Computed properties of K2Mg3Ga3 (R3m)

This crystal was derived from K2In3Ga3 (R3m; itself made from KIn3 by substitution) by replacing In by Mg.

Structure relaxed by PBEsol in a DFT program. Relaxed separately: the machine-learned potential PET-MAD-S 1.6.

Computing times, on virtual CPUs of a shared Intel Xeon (Granite Rapids) server
Method | k-points | One run
PBEsol | 9×9×9 | 2.1 min on 2 CPUs
r2SCAN | 9×9×9 | 3.2 min on 1 CPU
PET-MAD-S 1.6 | n/a | under 1 s on 1 CPU
One run is the wall time to compute the 8-atom cell from scratch, at fixed geometry with those k-points, plus any analysis of its bands, orbitals and charges, which differs between methods.

The density of states is a broadened average over interpolated bands, and can be 20% or more from the value at the Fermi level itself.

The crystal is trigonal (R3m). Its primitive cell in extended XYZ format, in Å:
8
Lattice="5.0639 0 0 -2.5319 -4.3855 0 0 2.9236 -8.2563" pbc="T T T"
K 0 0 -0.078
K 0 -2.924 -4.037
Ga 0 -2.924 -0.97
Ga 2.532 -1.462 -2.075
Ga 0 0 -6.196
Mg 0 0 -3.139
Mg 2.532 1.462 -7.193
Mg 2.532 -1.462 -5.208

Property | Method and value
Formation energy (eV/atom) | PBEsol gives 0.132, PET-MAD-S 1.6 gives 0.136
Volume per atom (Å³) | PBEsol gives 22.92, PET-MAD-S 1.6 gives 23.35
Density of states at E_F (states/eV per atom) | PBEsol gives 0.31

It has no band gap in PBEsol, and the states at the Fermi level are mainly Ga p.

At 0 K, PET-MAD-S 1.6 finds almost no stiffness against one strain. In PBEsol it is unstable against its elements.